SrPbCu2O2Te2 (P3m1)

SrPbCu2O2Te2 was modelled from SrPbZn2O2S2 (P3m1) by replacing Zn by Cu, then replacing S by Te.

How was it computed?
The geometry is from r2SCAN+rVV10 (our DFT code, 500 eV cutoff) under symmetry constraints. Single-point runs followed with the hybrid HSE06 (our DFT code) and the hybrid HSEsol+SOC (our DFT code). Values from rVV10 (our DFT code) follow a separate relaxation.

Computing times, on virtual CPUs of a shared AMD EPYC server
Method | k-points | One run
r2SCAN+rVV10 (our DFT code) | 12×12×4 | 2.1 min on 1 CPU
rVV10 (our DFT code) | 12×12×4 | 87 s on 1 CPU
r2SCAN (VASP) | 12×12×4 | not given
HSE06 (our DFT code) | 10×10×3 | 82 s on 8 CPUs
HSEsol+SOC (our DFT code) | 10×10×3 | 4.5 min on 16 CPUs
PBEsol+DMFT (w2dynamics) | 10×10×2 | not given
One run is the wall time to compute the 8-atom cell from scratch, at fixed geometry with those k-points, plus any analysis of its bands, orbitals and charges, which differs between methods. DMFT's k-points and times are for primitive cells, which can have fewer atoms, and one run covers its bands and all the iterations of its loop.

HSE06 tends to make a metal's bands too wide and its moments too large, so a GGA is often nearer to measurement. HSEsol+SOC tends to make a metal's bands too wide and its moments too large, so a GGA is often nearer to measurement. HSEsol is HSE06's screened hybrid on PBEsol in place of PBE. The density of states is a broadened average over interpolated bands, and can be 20% or more from the value at the Fermi level itself.

Where are the atoms?
The crystal is trigonal (P3m1). Its primitive cell in extended XYZ format, in Å:
8
Lattice="3.9242 0 0 -1.9621 3.3984 0 0 0 13.1949" pbc="T T T"
O 1.962 1.133 0.863
O 1.962 1.133 7.534
Te 0 0 3.949
Te 0 2.266 10.645
Cu 1.962 1.133 2.757
Cu 1.962 1.133 9.476
Sr 0 0 0.223
Pb 0 2.266 6.766

What does the calculation predict?
Property | Method and value
Formation energy (eV/atom) | r2SCAN+rVV10 gives −1.016, rVV10 gives −0.986
Volume per atom (Å³) | r2SCAN+rVV10 gives 22.00, rVV10 gives 23.09
Bulk modulus (GPa) | rVV10 gives 53
Density of states at E_F (states/eV per atom) | r2SCAN+rVV10 gives 0.54, HSE06 gives 0.36, rVV10 gives 0.57, HSEsol+SOC gives 0.36
Shear modulus (GPa) | rVV10 gives 10
Debye temperature from elasticity (K) | rVV10 gives 152

It has no band gap in r2SCAN+rVV10, and the states at the Fermi level are mainly Te p and Cu d. It has none in HSE06 or HSEsol+SOC either. Dynamical mean-field theory (PBEsol+DMFT in w2dynamics; U = 9.4 eV and J = 0.98 eV on Cu d; a static U of 8 eV on O p and 2 eV on Te p) describes the paramagnet at 600 K. Such results depend on U and J, and some true Mott insulators stay metals. The paramagnet is a Fermi liquid. It has a mass enhancement of 1.0 and no large unscreened d moment.

What is known of its stability?
At 0 K, r2SCAN+rVV10 finds no imaginary vibration at the zone centre.